Relaxed structures from a DFT study of Mn on Ga's site in GaN (P63mc)

They can include metastable forms and reference structures, such as a clean host or a free molecule. Learned potentials proposed many of the starting structures, and made any amorphous part.

A periodic cell (Ga35MnN36, charge +4), relaxed in HSE06:
72
Lattice="9.5516 0 0 4.7758 8.2719 0 0 0 10.3689" pbc="T T T"
Ga 3.258 1.897 0.032
Ga 6.325 1.89 0.029
Ga 4.785 4.599 0.017
Ga 7.883 4.627 0.038
Ga 11.234 4.628 0.034
Ga 6.359 7.266 0.037
Ga 12.762 7.287 0.03
Ga 9.56 7.356 0.026
N 9.555 1.835 1.665
N 3.189 1.842 1.946
N 6.369 1.844 1.947
N 11.152 4.591 1.948
N 6.368 7.344 1.949
N 12.743 7.343 1.947
N 4.778 4.593 1.959
N 7.955 4.595 1.95
N 9.555 7.351 1.965
Ga 1.699 0.855 2.608
Ga 4.779 0.901 2.619
Ga 7.853 0.854 2.611
Ga 3.198 3.681 2.627
Ga 6.36 3.681 2.627
Ga 9.552 3.796 2.609
Ga 4.779 6.419 2.626
Ga 7.977 6.441 2.623
Ga 11.132 6.441 2.62
N 1.595 0.922 4.514
N 7.969 0.922 4.515
N 9.557 3.676 4.516
N 4.783 0.922 4.554
N 3.191 3.68 4.56
N 6.374 3.68 4.561
N 4.783 6.437 4.56
N 7.967 6.436 4.558
N 11.152 6.435 4.556
Ga 9.557 1.84 5.121
Ga 3.198 1.847 5.178
Ga 6.367 1.848 5.182
Ga 4.783 4.599 5.195
Ga 7.956 4.601 5.182
Ga 11.16 4.601 5.18
Ga 6.372 7.345 5.181
Ga 12.746 7.345 5.182
Ga 9.559 7.356 5.197
N 9.553 1.836 7.085
N 4.779 4.594 7.147
N 9.555 7.351 7.149
N 3.184 1.835 7.154
N 6.375 1.835 7.156
N 7.969 4.592 7.16
N 11.143 4.593 7.155
N 6.372 7.358 7.16
N 12.739 7.357 7.157
Ga 1.585 0.927 7.646
Ga 9.558 3.662 7.645
Ga 7.973 0.925 7.66
Ga 4.781 0.908 7.762
Ga 3.194 3.679 7.756
Ga 6.365 3.678 7.759
Ga 4.779 6.426 7.76
Ga 7.973 6.439 7.766
Ga 11.139 6.44 7.763
N 4.785 0.918 9.734
N 3.189 3.678 9.719
N 6.377 3.676 9.722
N 4.782 6.437 9.723
N 7.973 6.438 9.735
N 11.15 6.438 9.735
N 1.41 1.048 9.804
N 8.139 1.027 9.802
N 9.571 3.447 9.802
Mn 9.559 1.839 10.356

A periodic cell (Ga35MnN36, charge -2), relaxed in HSE06:
72
Lattice="9.5516 0 0 4.7758 8.2719 0 0 0 10.3689" pbc="T T T"
N 3.182 1.839 1.945
N 6.36 1.839 1.945
N 9.548 1.838 1.907
N 4.774 4.594 1.946
N 7.953 4.599 1.947
N 11.143 4.598 1.948
N 6.365 7.352 1.945
N 9.551 7.355 1.947
N 12.733 7.352 1.944
Ga 1.576 0.926 2.563
Ga 4.772 0.92 2.582
Ga 7.968 0.928 2.562
Ga 3.18 3.677 2.584
Ga 6.367 3.675 2.586
Ga 9.546 3.663 2.567
Ga 4.772 6.432 2.579
Ga 7.957 6.433 2.579
Ga 11.143 6.433 2.581
N 1.591 0.921 4.525
N 4.776 0.922 4.537
N 7.959 0.92 4.526
N 3.183 3.68 4.54
N 6.367 3.678 4.542
N 9.552 3.678 4.531
N 4.774 6.433 4.533
N 7.96 6.436 4.532
N 11.144 6.435 4.535
Ga 3.182 1.84 5.17
Ga 6.373 1.838 5.175
Ga 9.55 1.841 5.168
Ga 4.776 4.598 5.179
Ga 7.964 4.596 5.176
Ga 11.139 4.597 5.178
Ga 6.367 7.355 5.166
Ga 9.554 7.353 5.174
Ga 12.736 7.357 5.173
N 3.186 1.839 7.123
N 6.367 1.838 7.129
N 9.553 1.837 7.118
N 4.775 4.594 7.132
N 7.958 4.596 7.13
N 11.142 4.595 7.133
N 6.365 7.348 7.118
N 9.552 7.353 7.126
N 12.734 7.353 7.129
Ga 1.594 0.912 7.766
Ga 4.774 0.917 7.771
Ga 7.963 0.92 7.776
Ga 3.181 3.674 7.771
Ga 6.369 3.675 7.774
Ga 9.549 3.67 7.779
Ga 4.774 6.433 7.769
Ga 7.957 6.435 7.772
Ga 11.143 6.433 7.772
N 1.59 0.916 9.712
N 4.78 0.922 9.725
N 7.99 0.935 9.729
N 9.554 3.647 9.731
N 3.182 3.676 9.724
N 6.369 3.676 9.726
N 4.775 6.429 9.721
N 7.961 6.434 9.72
N 11.146 6.434 9.725
Mn 9.583 1.825 10.33
Ga 3.179 1.835 10.358
Ga 6.383 1.837 10.359
Ga 4.777 4.593 10.359
Ga 7.972 4.589 10.361
Ga 11.133 4.589 10.363
Ga 9.55 7.35 10.358
Ga 6.368 7.355 10.355
Ga 12.743 7.365 10.357

A periodic cell (Ga35MnN36, charge +4, atomic moments summing to 3.7 μB), relaxed in HSE06:
72
Lattice="9.5516 0 0 4.7758 8.2719 0 0 0 10.3689" pbc="T T T"
Ga 3.217 1.878 0.022
Ga 6.344 1.874 0.021
Ga 4.784 4.598 0.003
Ga 7.924 4.603 0.018
Ga 11.197 4.599 0.022
Ga 6.361 7.313 0.02
Ga 12.759 7.31 0.022
Ga 9.559 7.351 0.013
N 9.553 1.837 1.793
N 3.192 1.842 1.955
N 6.365 1.842 1.954
N 4.779 4.594 1.959
N 7.957 4.597 1.954
N 11.154 4.596 1.956
N 6.369 7.343 1.954
N 12.74 7.343 1.956
N 9.555 7.352 1.963
Ga 1.632 0.894 2.571
Ga 4.777 0.913 2.599
Ga 7.923 0.893 2.573
Ga 3.193 3.675 2.6
Ga 6.365 3.675 2.598
Ga 9.558 3.718 2.568
Ga 4.779 6.422 2.6
Ga 7.966 6.433 2.597
Ga 11.147 6.431 2.598
N 1.592 0.927 4.515
N 7.974 0.927 4.516
N 6.375 3.68 4.55
N 9.559 3.671 4.513
N 4.782 0.926 4.552
N 3.191 3.68 4.551
N 4.784 6.437 4.553
N 7.966 6.436 4.552
N 11.152 6.435 4.551
Ga 3.193 1.841 5.186
Ga 6.383 1.839 5.185
Ga 9.561 1.842 5.162
Ga 4.79 4.601 5.193
Ga 7.975 4.597 5.187
Ga 11.155 4.6 5.187
Ga 6.381 7.365 5.188
Ga 9.568 7.359 5.192
Ga 12.749 7.366 5.185
N 3.18 1.835 7.146
N 6.375 1.836 7.146
N 9.552 1.837 7.11
N 4.779 4.597 7.14
N 7.97 4.593 7.149
N 11.14 4.593 7.147
N 9.554 7.355 7.14
N 12.737 7.36 7.148
N 6.371 7.362 7.15
Ga 1.578 0.93 7.732
Ga 7.972 0.925 7.731
Ga 9.556 3.657 7.732
Ga 4.774 0.915 7.771
Ga 3.188 3.675 7.772
Ga 6.365 3.674 7.772
Ga 4.776 6.425 7.774
Ga 7.963 6.432 7.774
Ga 11.144 6.43 7.772
N 4.78 0.919 9.733
N 3.196 3.683 9.725
N 6.373 3.683 9.726
N 4.783 6.435 9.726
N 7.971 6.438 9.734
N 11.145 6.435 9.733
N 1.499 0.989 9.772
N 8.057 0.975 9.773
N 9.566 3.556 9.771
Mn 9.551 1.834 10.35

A periodic cell (Ga35MnN36, charge -2, atomic moments summing to 4 μB), relaxed in HSE06:
72
Lattice="9.5516 0 0 4.7758 8.2719 0 0 0 10.3689" pbc="T T T"
Mn 9.562 1.837 0.015
N 9.555 7.352 1.948
N 3.189 1.836 1.953
N 6.371 1.838 1.955
N 4.78 4.596 1.952
N 7.965 4.597 1.954
N 11.147 4.597 1.953
N 6.373 7.353 1.954
N 12.738 7.352 1.954
N 9.554 1.837 2.081
Ga 1.592 0.921 2.603
Ga 4.78 0.918 2.583
Ga 7.967 0.92 2.604
Ga 3.184 3.674 2.583
Ga 6.374 3.675 2.584
Ga 9.556 3.671 2.603
Ga 4.78 6.436 2.585
Ga 7.963 6.433 2.585
Ga 11.147 6.433 2.583
N 4.782 0.92 4.539
N 3.192 3.679 4.539
N 6.373 3.679 4.541
N 4.782 6.435 4.541
N 7.967 6.436 4.541
N 11.149 6.436 4.54
N 1.607 0.916 4.564
N 7.958 0.916 4.564
N 9.558 3.688 4.564
Ga 3.194 1.841 5.182
Ga 6.371 1.84 5.183
Ga 9.559 1.84 5.184
Ga 4.782 4.598 5.181
Ga 7.965 4.6 5.184
Ga 11.153 4.6 5.183
Ga 6.376 7.352 5.183
Ga 9.559 7.355 5.182
Ga 12.741 7.352 5.184
N 3.196 1.843 7.126
N 6.364 1.843 7.128
N 9.555 1.836 7.136
N 4.781 4.595 7.135
N 7.957 4.598 7.129
N 11.156 4.598 7.128
N 6.371 7.343 7.128
N 12.74 7.343 7.129
N 9.556 7.352 7.136
Ga 1.604 0.914 7.779
Ga 4.779 0.921 7.781
Ga 7.956 0.914 7.78
Ga 3.187 3.675 7.778
Ga 6.373 3.675 7.779
Ga 9.556 3.682 7.781
Ga 4.78 6.434 7.779
Ga 7.961 6.431 7.783
Ga 11.149 6.431 7.782
N 1.693 0.868 9.688
N 4.783 0.921 9.728
N 7.874 0.869 9.691
N 3.194 3.68 9.729
N 6.371 3.68 9.731
N 9.559 3.783 9.689
N 4.782 6.433 9.731
N 7.967 6.435 9.729
N 11.149 6.435 9.728
Ga 3.189 1.832 10.36
Ga 6.376 1.832 10.361
Ga 4.782 4.598 10.365
Ga 7.976 4.599 10.36
Ga 11.142 4.598 10.36
Ga 6.381 7.362 10.36
Ga 9.558 7.354 10.357
Ga 12.736 7.361 10.361

A periodic cell (Ga35MnN36, charge +2, atomic moments summing to 2.3 μB), relaxed in DD-RSH-CAM:
72
Lattice="9.5516 0 0 4.7758 8.2719 0 0 0 10.3689" pbc="T T T"
Ga 3.23 1.883 0.022
Ga 6.334 1.879 0.021
Ga 4.788 4.602 0.011
Ga 7.923 4.618 0.015
Ga 11.204 4.609 0.02
Ga 6.371 7.305 0.015
Ga 12.752 7.301 0.02
Ga 9.557 7.354 0.024
N 9.553 1.833 1.881
N 3.194 1.843 1.959
N 6.361 1.844 1.959
N 4.779 4.594 1.969
N 7.954 4.597 1.955
N 11.156 4.595 1.958
N 6.371 7.34 1.955
N 12.739 7.339 1.958
N 9.555 7.351 1.977
Ga 1.64 0.89 2.571
Ga 4.779 0.914 2.625
Ga 7.917 0.891 2.574
Ga 3.194 3.679 2.629
Ga 6.365 3.68 2.628
Ga 9.553 3.725 2.571
Ga 4.78 6.426 2.627
Ga 7.965 6.433 2.622
Ga 11.143 6.432 2.624
N 1.596 0.925 4.524
N 7.971 0.924 4.526
N 9.56 3.675 4.525
N 4.784 0.923 4.566
N 3.194 3.681 4.566
N 6.377 3.681 4.565
N 4.786 6.437 4.564
N 7.97 6.438 4.563
N 11.152 6.437 4.565
Ga 3.191 1.844 5.18
Ga 6.377 1.844 5.181
Ga 9.559 1.841 5.156
Ga 4.785 4.6 5.191
Ga 7.968 4.598 5.18
Ga 11.153 4.596 5.181
Ga 6.376 7.356 5.178
Ga 9.56 7.356 5.196
Ga 12.746 7.355 5.179
N 3.182 1.837 7.141
N 6.37 1.837 7.143
N 9.55 1.834 7.122
N 4.779 4.594 7.141
N 7.963 4.592 7.144
N 11.145 4.59 7.142
N 6.369 7.354 7.142
N 9.553 7.35 7.146
N 12.738 7.351 7.14
Ga 1.593 0.919 7.701
Ga 4.777 0.913 7.747
Ga 7.957 0.914 7.702
Ga 9.554 3.673 7.701
Ga 11.141 6.433 7.748
Ga 3.192 3.678 7.76
Ga 6.366 3.678 7.762
Ga 4.779 6.428 7.76
Ga 7.966 6.434 7.757
N 1.587 0.943 9.736
N 4.78 0.915 9.722
N 7.972 0.927 9.738
N 3.202 3.686 9.724
N 6.375 3.683 9.726
N 9.569 3.657 9.73
N 4.785 6.436 9.725
N 7.975 6.439 9.725
N 11.143 6.436 9.722
Mn 9.551 1.834 10.331

A periodic cell (Ga35MnN36, charge +1, atomic moments summing to 3.1 μB), relaxed in DD-RSH-CAM:
72
Lattice="9.5516 0 0 4.7758 8.2719 0 0 0 10.3689" pbc="T T T"
Ga 3.207 1.844 0.008
Ga 6.357 1.877 0.011
Ga 4.775 4.591 0.01
Ga 7.938 4.627 0.014
Ga 11.165 4.611 0.012
Ga 6.387 7.314 0.007
Ga 12.762 7.317 0.009
N 9.555 1.854 1.905
N 3.19 1.838 1.957
N 6.366 1.845 1.955
N 4.771 4.59 1.967
N 7.947 4.606 1.965
N 11.15 4.603 1.96
N 6.369 7.34 1.959
N 12.741 7.349 1.956
N 9.554 7.352 1.956
Ga 1.623 0.896 2.563
Ga 4.779 0.914 2.604
Ga 7.934 0.906 2.573
Ga 3.183 3.675 2.616
Ga 6.363 3.682 2.618
Ga 9.546 3.719 2.571
Ga 4.778 6.426 2.612
Ga 7.965 6.438 2.616
Ga 11.143 6.438 2.61
N 1.596 0.923 4.526
N 7.975 0.927 4.532
N 9.557 3.681 4.53
N 4.785 0.926 4.553
N 3.189 3.679 4.561
N 6.374 3.684 4.561
N 4.785 6.432 4.556
N 7.968 6.437 4.559
N 11.155 6.437 4.556
Ga 3.192 1.843 5.183
Ga 6.375 1.847 5.176
Ga 9.565 1.848 5.17
Ga 4.78 4.596 5.192
Ga 7.965 4.6 5.187
Ga 11.15 4.598 5.184
Ga 6.373 7.351 5.181
Ga 9.561 7.358 5.178
Ga 12.748 7.353 5.174
N 3.185 1.829 7.141
N 6.375 1.835 7.137
N 9.563 1.837 7.135
N 4.771 4.587 7.144
N 7.958 4.591 7.144
N 11.138 4.592 7.146
N 6.367 7.341 7.131
N 9.554 7.35 7.13
N 12.741 7.351 7.133
Ga 1.604 0.898 7.745
Ga 7.968 0.916 7.709
Ga 4.782 0.911 7.759
Ga 3.181 3.67 7.774
Ga 6.364 3.676 7.772
Ga 9.546 3.681 7.758
Ga 4.778 6.423 7.768
Ga 7.967 6.434 7.767
Ga 11.143 6.436 7.761
N 1.621 0.863 9.733
N 4.799 0.922 9.723
N 7.975 0.922 9.731
N 3.182 3.671 9.732
N 6.37 3.688 9.73
N 4.789 6.423 9.729
N 7.978 6.438 9.724
N 11.159 6.444 9.723
N 9.525 3.718 9.756
Mn 9.588 1.854 10.327
Ga 9.563 7.355 10.367

A periodic cell (Ga35MnN36, atomic moments summing to 3.9 μB), relaxed in DD-RSH-CAM:
72
Lattice="9.5516 0 0 4.7758 8.2719 0 0 0 10.3689" pbc="T T T"
Ga 3.185 1.831 0.005
Ga 6.377 1.86 0.003
Ga 4.773 4.59 0.002
Ga 7.965 4.617 0.002
Ga 11.137 4.602 0.005
Ga 6.387 7.339 0.002
Ga 12.758 7.34 0.003
Ga 9.559 7.354 0
N 3.181 1.829 1.96
N 6.379 1.833 1.953
N 9.559 1.841 2.025
N 4.773 4.59 1.956
N 7.961 4.597 1.962
N 11.139 4.595 1.962
N 6.371 7.35 1.962
N 9.553 7.351 1.954
N 12.74 7.36 1.953
Ga 1.583 0.918 2.62
Ga 4.779 0.917 2.583
Ga 7.972 0.922 2.618
Ga 3.18 3.671 2.592
Ga 6.37 3.676 2.587
Ga 9.549 3.668 2.617
Ga 4.779 6.431 2.587
Ga 7.961 6.432 2.601
Ga 11.145 6.433 2.584
N 4.787 0.923 4.542
N 3.192 3.68 4.547
N 6.376 3.683 4.543
N 4.787 6.434 4.543
N 11.154 6.439 4.543
N 1.613 0.917 4.572
N 7.967 0.921 4.575
N 9.562 3.694 4.57
N 7.974 6.441 4.55
Ga 3.199 1.843 5.185
Ga 6.37 1.848 5.179
Ga 9.569 1.849 5.178
Ga 4.783 4.597 5.183
Ga 7.965 4.605 5.182
Ga 11.157 4.604 5.186
Ga 6.379 7.35 5.181
Ga 12.746 7.347 5.179
Ga 9.564 7.359 5.182
N 3.193 1.837 7.139
N 6.365 1.841 7.13
N 9.558 1.841 7.136
N 4.772 4.589 7.14
N 7.949 4.599 7.13
N 11.15 4.599 7.14
N 6.367 7.336 7.129
N 12.739 7.343 7.129
N 9.554 7.351 7.14
Ga 1.602 0.903 7.742
Ga 7.96 0.915 7.713
Ga 4.78 0.918 7.77
Ga 3.181 3.673 7.78
Ga 6.367 3.677 7.771
Ga 9.546 3.692 7.758
Ga 4.778 6.427 7.77
Ga 7.96 6.431 7.777
Ga 11.147 6.433 7.773
N 1.635 0.858 9.687
N 4.794 0.925 9.733
N 7.957 0.907 9.679
N 3.177 3.671 9.737
N 6.373 3.688 9.731
N 9.53 3.751 9.693
N 4.79 6.426 9.73
N 7.971 6.441 9.731
N 11.159 6.445 9.733
Mn 9.561 1.835 10.316

A periodic cell (Ga35MnN36, charge -1, atomic moments summing to 4.7 μB), relaxed in DD-RSH-CAM:
72
Lattice="9.5516 0 0 4.7758 8.2719 0 0 0 10.3689" pbc="T T T"
Mn 9.564 1.841 0.022
N 4.777 4.593 1.944
N 9.552 7.35 1.946
N 3.182 1.833 1.954
N 6.371 1.833 1.955
N 7.964 4.592 1.956
N 11.141 4.592 1.954
N 6.37 7.354 1.955
N 12.735 7.353 1.955
N 9.553 1.835 2.107
Ga 1.588 0.92 2.617
Ga 4.776 0.918 2.575
Ga 7.966 0.92 2.616
Ga 3.183 3.673 2.573
Ga 6.372 3.672 2.574
Ga 9.553 3.668 2.616
Ga 4.777 6.435 2.574
Ga 7.96 6.431 2.575
Ga 11.145 6.431 2.575
N 4.786 0.92 4.533
N 3.196 3.682 4.532
N 6.376 3.682 4.533
N 4.786 6.436 4.533
N 7.972 6.439 4.534
N 11.151 6.439 4.533
N 1.614 0.917 4.575
N 7.957 0.916 4.574
N 9.562 3.694 4.575
Ga 3.201 1.845 5.182
Ga 6.37 1.844 5.183
Ga 9.561 1.842 5.186
Ga 4.785 4.6 5.178
Ga 7.965 4.604 5.183
Ga 11.159 4.604 5.183
Ga 12.743 7.35 5.183
Ga 6.379 7.35 5.183
Ga 9.561 7.357 5.181
N 3.195 1.841 7.126
N 6.359 1.841 7.127
N 9.553 1.836 7.141
N 4.777 4.593 7.132
N 7.951 4.598 7.127
N 11.155 4.598 7.127
N 6.369 7.338 7.127
N 12.736 7.338 7.127
N 9.552 7.35 7.136
Ga 1.604 0.911 7.779
Ga 4.777 0.919 7.788
Ga 7.95 0.91 7.779
Ga 3.184 3.674 7.777
Ga 6.37 3.673 7.777
Ga 9.553 3.686 7.781
Ga 4.777 6.433 7.777
Ga 7.959 6.43 7.79
Ga 11.146 6.43 7.789
N 1.703 0.864 9.684
N 4.785 0.925 9.734
N 7.872 0.866 9.685
N 3.195 3.68 9.731
N 6.377 3.679 9.731
N 9.561 3.796 9.685
N 4.784 6.438 9.731
N 7.966 6.435 9.735
N 11.155 6.435 9.735
Ga 3.189 1.829 10.359
Ga 6.381 1.828 10.361
Ga 4.785 4.599 10.358
Ga 7.981 4.601 10.361
Ga 11.14 4.601 10.36
Ga 6.385 7.365 10.361
Ga 9.559 7.355 10.356
Ga 12.735 7.367 10.36

A periodic cell (Ga35MnN36, charge +4), relaxed in DD-RSH-CAM:
72
Lattice="9.5516 0 0 4.7758 8.2719 0 0 0 10.3689" pbc="T T T"
Mn 9.555 1.839 0.004
Ga 3.261 1.9 0.026
Ga 6.321 1.895 0.023
Ga 4.785 4.599 0.004
Ga 7.878 4.63 0.028
Ga 11.239 4.63 0.025
Ga 6.359 7.262 0.029
Ga 12.762 7.28 0.023
Ga 9.56 7.356 0.015
N 9.555 1.836 1.665
N 3.189 1.843 1.948
N 6.368 1.845 1.95
N 7.953 4.594 1.949
N 11.153 4.59 1.947
N 6.366 7.343 1.95
N 12.745 7.343 1.949
N 4.777 4.593 1.954
N 9.554 7.351 1.964
Ga 7.847 0.849 2.628
Ga 1.705 0.851 2.622
Ga 4.778 0.901 2.626
Ga 3.198 3.681 2.635
Ga 6.359 3.683 2.635
Ga 9.552 3.803 2.622
Ga 4.779 6.417 2.635
Ga 7.975 6.439 2.627
Ga 11.133 6.439 2.626
N 1.595 0.925 4.528
N 7.973 0.925 4.53
N 9.56 3.673 4.527
N 4.785 0.926 4.559
N 3.191 3.679 4.564
N 6.379 3.68 4.565
N 4.786 6.44 4.564
N 7.967 6.436 4.561
N 11.156 6.436 4.558
Ga 9.56 1.841 5.149
Ga 3.199 1.848 5.184
Ga 6.37 1.849 5.186
Ga 4.785 4.599 5.184
Ga 7.96 4.602 5.184
Ga 11.161 4.601 5.182
Ga 6.375 7.347 5.186
Ga 12.748 7.347 5.186
Ga 9.562 7.357 5.187
N 9.553 1.835 7.106
N 4.778 4.594 7.129
N 9.554 7.351 7.133
N 3.177 1.831 7.155
N 6.378 1.832 7.156
N 7.971 4.588 7.158
N 11.138 4.589 7.153
N 6.37 7.362 7.159
N 12.738 7.36 7.155
Ga 1.583 0.926 7.669
Ga 4.779 0.906 7.742
Ga 7.972 0.923 7.676
Ga 3.194 3.679 7.734
Ga 6.362 3.679 7.738
Ga 9.556 3.661 7.665
Ga 4.777 6.423 7.739
Ga 7.973 6.438 7.744
Ga 11.136 6.439 7.742
N 4.785 0.917 9.72
N 3.189 3.677 9.704
N 6.376 3.677 9.707
N 4.783 6.437 9.709
N 7.974 6.44 9.72
N 11.148 6.44 9.72
N 8.146 1.03 9.818
N 1.399 1.054 9.822
N 9.571 3.436 9.817

A periodic cell (Ga35MnN36, charge -2), relaxed in DD-RSH-CAM:
72
Lattice="9.5516 0 0 4.7758 8.2719 0 0 0 10.3689" pbc="T T T"
N 3.183 1.839 1.945
N 6.361 1.839 1.944
N 9.55 1.832 1.909
N 4.774 4.593 1.943
N 7.954 4.596 1.943
N 11.145 4.596 1.942
N 6.366 7.35 1.945
N 12.733 7.347 1.943
N 9.55 7.353 1.947
Ga 1.585 0.92 2.561
Ga 4.773 0.918 2.579
Ga 7.961 0.92 2.557
Ga 3.182 3.677 2.58
Ga 6.365 3.675 2.583
Ga 9.549 3.667 2.559
Ga 4.773 6.429 2.576
Ga 7.958 6.43 2.576
Ga 11.142 6.429 2.578
N 1.592 0.921 4.526
N 4.777 0.923 4.537
N 7.964 0.922 4.522
N 3.185 3.678 4.538
N 6.371 3.678 4.54
N 9.554 3.673 4.523
N 4.779 6.438 4.534
N 7.961 6.437 4.534
N 11.146 6.436 4.535
Ga 3.184 1.84 5.178
Ga 6.376 1.838 5.177
Ga 9.554 1.84 5.177
Ga 4.779 4.599 5.175
Ga 7.968 4.596 5.177
Ga 11.141 4.596 5.174
Ga 6.37 7.357 5.181
Ga 9.555 7.354 5.178
Ga 12.739 7.359 5.176
N 3.181 1.838 7.129
N 6.368 1.837 7.132
N 9.548 1.838 7.128
N 4.775 4.595 7.127
N 7.961 4.593 7.132
N 11.14 4.593 7.13
N 6.366 7.354 7.131
N 9.551 7.352 7.128
N 12.733 7.356 7.132
Ga 1.589 0.918 7.769
Ga 4.773 0.917 7.761
Ga 7.959 0.919 7.777
Ga 3.181 3.676 7.763
Ga 6.366 3.676 7.766
Ga 9.55 3.672 7.778
Ga 4.773 6.432 7.762
Ga 7.957 6.433 7.764
Ga 11.142 6.431 7.762
N 1.572 0.936 9.729
N 4.777 0.92 9.719
N 7.983 0.933 9.736
N 9.557 3.642 9.734
N 3.187 3.677 9.718
N 6.37 3.678 9.721
N 4.779 6.434 9.718
N 7.962 6.436 9.718
N 11.143 6.435 9.719
Mn 9.555 1.829 10.349
Ga 3.184 1.841 10.362
Ga 6.371 1.843 10.363
Ga 4.779 4.596 10.359
Ga 7.968 4.593 10.36
Ga 11.143 4.592 10.359
Ga 6.371 7.357 10.361
Ga 9.552 7.352 10.363
Ga 12.741 7.353 10.361

A periodic cell (Ga35MnN36, charge +4, atomic moments summing to 4 μB), relaxed in DD-RSH-CAM:
72
Lattice="9.5516 0 0 4.7758 8.2719 0 0 0 10.3689" pbc="T T T"
Ga 3.225 1.879 0.018
Ga 6.335 1.875 0.016
Ga 4.787 4.599 0.014
Ga 7.925 4.611 0.015
Ga 11.201 4.605 0.017
Ga 6.37 7.308 0.014
Ga 12.753 7.303 0.016
Ga 9.559 7.351 0.013
N 9.551 1.831 1.877
N 3.192 1.842 1.958
N 6.359 1.841 1.957
N 4.776 4.592 1.977
N 7.952 4.595 1.958
N 11.154 4.595 1.958
N 6.367 7.338 1.957
N 12.737 7.337 1.957
N 9.554 7.351 1.97
Ga 1.632 0.891 2.558
Ga 4.775 0.912 2.604
Ga 7.92 0.891 2.559
Ga 3.189 3.674 2.61
Ga 6.366 3.673 2.606
Ga 9.556 3.717 2.554
Ga 4.778 6.423 2.609
Ga 7.964 6.431 2.594
Ga 11.146 6.429 2.599
N 1.591 0.926 4.521
N 7.972 0.926 4.521
N 9.556 3.67 4.519
N 4.781 0.925 4.557
N 3.191 3.68 4.559
N 6.373 3.681 4.557
N 4.782 6.435 4.559
N 7.964 6.434 4.551
N 11.15 6.433 4.554
Ga 3.198 1.844 5.188
Ga 6.386 1.842 5.187
Ga 9.564 1.845 5.174
Ga 4.795 4.605 5.202
Ga 7.978 4.602 5.19
Ga 11.159 4.604 5.188
Ga 6.388 7.366 5.188
Ga 9.572 7.362 5.194
Ga 12.754 7.368 5.185
N 3.184 1.84 7.142
N 6.369 1.84 7.141
N 9.55 1.835 7.126
N 7.963 4.597 7.146
N 11.145 4.594 7.143
N 6.37 7.355 7.146
N 9.553 7.354 7.141
N 12.738 7.352 7.141
N 4.778 4.598 7.15
Ga 1.59 0.923 7.708
Ga 7.958 0.917 7.707
Ga 9.555 3.671 7.708
Ga 4.774 0.915 7.761
Ga 3.188 3.675 7.776
Ga 6.367 3.675 7.775
Ga 4.778 6.429 7.78
Ga 7.965 6.434 7.775
Ga 11.144 6.432 7.765
N 1.583 0.943 9.74
N 4.779 0.917 9.729
N 7.973 0.928 9.74
N 3.204 3.688 9.734
N 6.372 3.686 9.735
N 9.567 3.653 9.735
N 4.786 6.433 9.737
N 7.973 6.438 9.736
N 11.143 6.435 9.729
Mn 9.549 1.832 10.329

A periodic cell (Ga35MnN36, charge -2, atomic moments summing to 4 μB), relaxed in DD-RSH-CAM:
72
Lattice="9.5516 0 0 4.7758 8.2719 0 0 0 10.3689" pbc="T T T"
Mn 9.568 1.84 0.028
N 4.778 4.595 1.942
N 9.554 7.352 1.94
N 3.182 1.833 1.954
N 6.373 1.833 1.952
N 7.967 4.593 1.954
N 11.141 4.593 1.954
N 6.371 7.357 1.954
N 12.736 7.357 1.952
N 9.554 1.837 2.111
Ga 1.588 0.921 2.624
Ga 4.777 0.919 2.573
Ga 7.968 0.921 2.622
Ga 3.183 3.674 2.57
Ga 6.373 3.673 2.57
Ga 9.553 3.668 2.623
Ga 4.777 6.436 2.57
Ga 7.961 6.432 2.572
Ga 11.146 6.432 2.573
N 4.784 0.918 4.533
N 3.192 3.68 4.532
N 6.374 3.68 4.531
N 4.783 6.435 4.532
N 7.97 6.438 4.533
N 11.148 6.438 4.533
N 1.616 0.914 4.578
N 7.952 0.913 4.577
N 9.56 3.697 4.578
Ga 3.201 1.844 5.186
Ga 6.367 1.843 5.184
Ga 9.559 1.841 5.175
Ga 4.784 4.598 5.177
Ga 7.962 4.604 5.185
Ga 11.158 4.605 5.187
Ga 6.378 7.347 5.184
Ga 12.741 7.347 5.185
Ga 9.56 7.355 5.186
N 3.196 1.842 7.129
N 6.362 1.842 7.128
N 9.555 1.836 7.133
N 4.779 4.594 7.132
N 7.953 4.598 7.129
N 11.155 4.598 7.131
N 6.37 7.34 7.128
N 12.737 7.341 7.13
N 9.554 7.352 7.142
Ga 1.604 0.911 7.777
Ga 4.778 0.921 7.788
Ga 7.954 0.913 7.779
Ga 3.186 3.674 7.775
Ga 6.371 3.673 7.774
Ga 9.553 3.684 7.78
Ga 4.778 6.433 7.774
Ga 7.959 6.429 7.789
Ga 11.148 6.43 7.789
N 1.703 0.863 9.68
N 4.784 0.927 9.736
N 7.873 0.868 9.683
N 3.192 3.679 9.731
N 6.376 3.678 9.73
N 9.559 3.795 9.683
N 4.783 6.438 9.729
N 7.963 6.433 9.735
N 11.156 6.433 9.736
Ga 3.186 1.828 10.36
Ga 6.383 1.828 10.359
Ga 4.784 4.599 10.357
Ga 7.982 4.599 10.361
Ga 11.137 4.599 10.361
Ga 6.384 7.367 10.36
Ga 9.559 7.355 10.352
Ga 12.736 7.369 10.359
